Relaxed structures: Ag2Cu3NiSn2

Biaxial strain was applied to Ag2Cu3NiSn2 in the (001) plane. Positive strain is tensile. Indices refer to the conventional cell of the ordered crystal (Pm). The atoms and the rest of the lattice relaxed, so that the only stress is the imposed one.

Ag2Cu3NiSn2 (Pm), -1.2% biaxial strain in the (001) plane, relaxed in PBE (VASP):
{"group": "Pm", "cell": {"a": 4.964, "b": 4.406, "c": 5.794, "beta": 92.07}, "sites": [["Ag", "1a", 0.1799, 0, 0.2519], ["Ag", "1b", 0.8249, 0.5, 0.2469], ["Cu", "1a", 0.1305, 0, 0.7627], ["Cu", "1a", 0.696, 0, 0.5019], ["Cu", "1b", 0.8558, 0.5, 0.754], ["Ni", "1b", 0.3292, 0.5, 0.9816], ["Sn", "1a", 0.6399, 0, 0.9691], ["Sn", "1b", 0.3437, 0.5, 0.5318]]}

Ag2Cu3NiSn2 (Pm), -2.4% biaxial strain in the (001) plane, relaxed in PBE (VASP):
{"group": "Pm", "cell": {"a": 4.904, "b": 4.353, "c": 5.924, "beta": 91.99}, "sites": [["Ag", "1a", 0.1849, 0, 0.2499], ["Ag", "1b", 0.8197, 0.5, 0.2484], ["Cu", "1a", 0.1331, 0, 0.764], ["Cu", "1a", 0.6973, 0, 0.5067], ["Cu", "1b", 0.8526, 0.5, 0.7536], ["Ni", "1b", 0.3288, 0.5, 0.9756], ["Sn", "1a", 0.644, 0, 0.9677], ["Sn", "1b", 0.3396, 0.5, 0.5341]]}

Ag2Cu3NiSn2 (Pm), -3.6% biaxial strain in the (001) plane, relaxed in PBE (VASP) (doubtful):
{"group": "Pm", "cell": {"a": 4.844, "b": 4.299, "c": 6.09, "beta": 92.2}, "sites": [["Ag", "1a", 0.191, 0, 0.246], ["Ag", "1b", 0.8121, 0.5, 0.2522], ["Cu", "1a", 0.1361, 0, 0.7658], ["Cu", "1a", 0.6979, 0, 0.513], ["Cu", "1b", 0.8492, 0.5, 0.7522], ["Ni", "1b", 0.3299, 0.5, 0.9682], ["Sn", "1a", 0.6499, 0, 0.9666], ["Sn", "1b", 0.3338, 0.5, 0.536]]}

Ag2Cu3NiSn2 (Pm), -3.6% biaxial strain in the (001) plane, other dimensions held, relaxed in PBE (VASP):
{"group": "Pm", "cell": {"a": 4.844, "b": 4.299, "c": 5.696, "beta": 92.2}, "sites": [["Ag", "1a", 0.1811, 0, 0.2504], ["Ag", "1b", 0.8232, 0.5, 0.2487], ["Cu", "1a", 0.1347, 0, 0.759], ["Cu", "1a", 0.6925, 0, 0.5019], ["Cu", "1b", 0.8542, 0.5, 0.7534], ["Ni", "1b", 0.3269, 0.5, 0.9853], ["Sn", "1a", 0.6444, 0, 0.9694], ["Sn", "1b", 0.3429, 0.5, 0.5319]]}
